Orthorhombic KLuSn2O6 from first principles

This crystal was derived from KLaTi2O6 (Cm; itself made from BaTiO3 by substitution) by replacing La by Sc, then replacing Ti by Sn, then replacing Sc by Lu.

How was it computed?
PBE: plane-wave DFT (VASP), gave the structure
SevenNet-l3i5: machine-learned potential, relaxed for itself
SCAN: meta-GGA DFT (VASP), at the PBE geometry

Computing times, on virtual CPUs of a shared server
Method | k-points | One run
PBE (VASP) | 6×6×3 | 2.5 min on 1 CPU
SCAN (VASP) | 6×6×3 | 5.3 min on 1 CPU
SevenNet-l3i5 | n/a | under 1 s on 1 CPU
One run is the wall time to compute the 10-atom cell from scratch, at fixed geometry with those k-points, plus any analysis of its bands, orbitals and charges, which differs between methods.

A machine-learned potential finds that this structure, once disturbed, distorts and gains at least 78 meV per atom. PBE (VASP): With the Lu_3 pseudopotential, Lu's bonds to O and F come out up to about 1% shorter than in all-electron runs with the same functional, and volumes up to 4% smaller.

What does the calculation predict?
Property | Method and value
Band gap (eV) | PBE gives 0.99, SCAN gives 1.54
Formation energy (eV/atom) | PBE gives −2.023, SevenNet-l3i5 gives −2.028
Volume per atom (Å³) | PBE gives 13.77, SevenNet-l3i5 gives 13.70
Harmonic-mean electron mass (m_e) | PBE gives 0.200
Harmonic-mean hole mass (m_e) | PBE gives 1.64

In PBE the gap is indirect; the valence edge is mainly O p; the conduction edge is mainly Sn s and O s.

What is known of its stability?
At 0 K, SevenNet-l3i5 finds it unstable, with imaginary vibration at the zone centre (down to 40i cm⁻¹).

Where are the atoms?
{"space_group": "Amm2 (No. 38)", "abc_angstrom": [8.174, 5.721, 5.889], "angles": [90, 90, 90], "sites": [["O", "8f", 0.2109, 0.2651, 0.2755], ["O", "2a", 0, 0, 0.5411], ["O", "2b", 0.5, 0, 0.5016], ["K", "2b", 0.5, 0, 0.9991], ["Sn", "4c", 0.2516, 0, 0.5021], ["Lu", "2a", 0, 0, 0.9097]]}